Computed properties of CaYSe2 (Imma)

This crystal was derived from CaYSe2 (R-3m) by relaxing it anew from a structure of space group P4/mmm, then rearranging the Ca and Y atoms into a pattern of space group Imma.

VASP relaxed the cell in r2SCAN, with PBE PAW potentials (Ca_sv, Se, Y_sv), a 450 eV cutoff, Gaussian smearing of 0.1 eV. A copy was also relaxed with PBEsol (GPAW) and the machine-learned potential PET-OMat-S.

Computing times, on virtual CPUs of a shared Intel Xeon server
Method | k-points | One run
r2SCAN (VASP) | 5×5×5 | not given
r2SCAN (GPAW) | 5×5×5 | 54 min on 8 CPUs
PBEsol (GPAW) | 5×5×5 | 5 min on 8 CPUs
PET-OMat-S | n/a | under 1 s on 1 CPU
One run is the wall time to compute the 16-atom cell from scratch, at fixed geometry with those k-points, plus any analysis of its bands, orbitals and charges, which differs between methods.

The density of states is a broadened average over interpolated bands, and can be 20% or more from the value at the Fermi level itself.

Property | Method and value
Formation energy (eV/atom) | r2SCAN gives −2.156, PBEsol gives −1.941, PET-OMat-S gives −1.884
Volume per atom (Å³) | r2SCAN gives 24.76, PBEsol gives 23.84, PET-OMat-S gives 24.93
Bulk modulus (GPa) | PET-OMat-S gives 60
Density of states within 0.4 eV of E_F (states/eV per atom) | r2SCAN gives 0.32, PBEsol gives 0.32

It has no band gap in r2SCAN, and the states at the Fermi level are mainly Y d.

At 0 K, PET-OMat-S finds no imaginary vibration at the zone centre.

The crystal is orthorhombic (Imma). Its primitive cell in extended XYZ format, in Å:
16
Lattice="4.1322 4.1091 5.83 -4.134 4.134 -5.8464 -4.1091 -4.1322 5.83" pbc="T T T"
Ca 0 0 0
Ca -4.122 0.001 -0.008
Ca 0.012 -0.012 5.83
Ca 2.066 2.055 2.915
Y -0.001 4.122 -0.008
Y -2.055 2.055 2.907
Y -2.055 -2.066 2.915
Y -2.067 2.067 -2.923
Se -0.005 -0.016 2.915
Se -4.108 -0.013 2.918
Se 0.028 -0.007 8.745
Se -0.003 4.123 2.896
Se -2.065 -2.056 5.807
Se -2.051 2.072 -0.008
Se -2.046 6.167 0.007
Se -2.06 2.039 5.822